Relaxed structures: TiNbCo6

In TiNbCo6, one Nb atom in 4 was replaced by Mn or Ta. All runs used one cell of 32 atoms, in which the atoms and the lattice relaxed.

TiNbCo6 (P4/mmm), relaxed in r2SCAN (VASP):
{"group": "P4/mmm", "cell": {"a": 3.575, "c": 7.133}, "sites": [["Co", "1c", 0.5, 0.5, 0], ["Co", "1d", 0.5, 0.5, 0.5], ["Co", "4i", 0, 0.5, 0.2536], ["Nb", "1a", 0, 0, 0], ["Ti", "1b", 0, 0, 0.5]]}

Ta substituting for Nb in TiNbCo6 (P4/mmm), 1 in 4, relaxed in r2SCAN (VASP):
{"group": "I4/mmm", "cell": {"a": 7.152, "c": 14.263}, "sites": [["Co", "8f", 0.25, 0.25, 0.25], ["Co", "8h", 0.2499, 0.2499, 0.5], ["Co", "16n", 0, 0.25, 0.3732], ["Co", "16n", 0, 0.2501, 0.1268], ["Nb", "2b", 0, 0, 0.5], ["Nb", "4c", 0, 0.5, 0], ["Ta", "2a", 0, 0, 0], ["Ti", "4d", 0, 0.5, 0.25], ["Ti", "4e", 0, 0, 0.25]]}

Ta substituting for Nb in TiNbCo6 (P4/mmm), 1 in 4, relaxed in PBEsol (VASP):
{"group": "I4/mmm", "cell": {"a": 7.116, "c": 14.192}, "sites": [["Co", "8f", 0.25, 0.25, 0.25], ["Co", "8h", 0.2498, 0.2498, 0.5], ["Co", "16n", 0, 0.25, 0.373], ["Co", "16n", 0, 0.2502, 0.1271], ["Nb", "2b", 0, 0, 0.5], ["Nb", "4c", 0, 0.5, 0], ["Ta", "2a", 0, 0, 0], ["Ti", "4d", 0, 0.5, 0.25], ["Ti", "4e", 0, 0, 0.25]]}
